Ag4BrClI2 (I4mm)

Ag4BrClI2 was built from Cu2ClI (P4mm; itself made from CuI by substitution) by replacing Cu by Ag, then replacing 50% of the Cl by Br in an ordered pattern.

Quantum ESPRESSO relaxed the cell in PBE+D3(BJ), with GBRV 1.5 ultrasoft PBE pseudopotentials, cutoffs of 50 Ry for the orbitals and 400 Ry for the density, and Gaussian smearing of 0.02 eV. That geometry also served for the hybrid HSE06 (VASP). A copy was also relaxed with the machine-learned potential MACE-MPA-0+D3(BJ).

Computing times, on virtual CPUs of a shared server
Method | k-points | One run
PBE+D3(BJ) (Quantum ESPRESSO) | 5×5×5 | 3 min on 4 CPUs
r2SCAN+D3(BJ) (VASP) | 5×5×5 | not given
HSE06 (VASP) | 3×3×3 | not given
MACE-MPA-0+D3(BJ) | n/a | under 1 s on 1 CPU
One run is the wall time to compute the 8-atom cell from scratch, at fixed geometry with those k-points, plus any analysis of its bands, orbitals and charges, which differs between methods.

Spin-orbit coupling is left out of the properties listed below, though the crystal holds I. The formation energy's elemental references include the Br2 molecule and the I2 molecule.

The crystal is tetragonal (I4mm). Its primitive cell in POSCAR format:
Ag4BrClI2
1.0
4.4693 0 5.3599
0 4.4693 5.3599
-4.4693 0 5.3599
Br Cl Ag I
1 1 4 2
Direct
0.3436 0 0.3436
0.8546 0 0.8546
0.2447 0 0.7458
0.7458 0 0.2447
0.7458 0.4989 0.7458
0.2447 0.5011 0.2447
0.1604 0.5 0.6604
0.6604 0.5 0.1604

Band gap (eV): PBE+D3(BJ) gives 1.04, HSE06 gives 2.16
Formation energy (eV/atom): PBE+D3(BJ) gives −0.396, MACE-MPA-0+D3(BJ) gives −0.446
Volume per atom (Å³): PBE+D3(BJ) gives 26.77, MACE-MPA-0+D3(BJ) gives 27.45
Bulk modulus (GPa): MACE-MPA-0+D3(BJ) gives 14

In PBE+D3(BJ) the gap is direct in this ordered cell; the valence edge is mainly I p and Ag d. The tight-binding model GFN1-xTB has no result, as it relaxes the crystal to another structure.

At 0 K, MACE-MPA-0+D3(BJ) finds no imaginary vibration in a supercell of 64 atoms.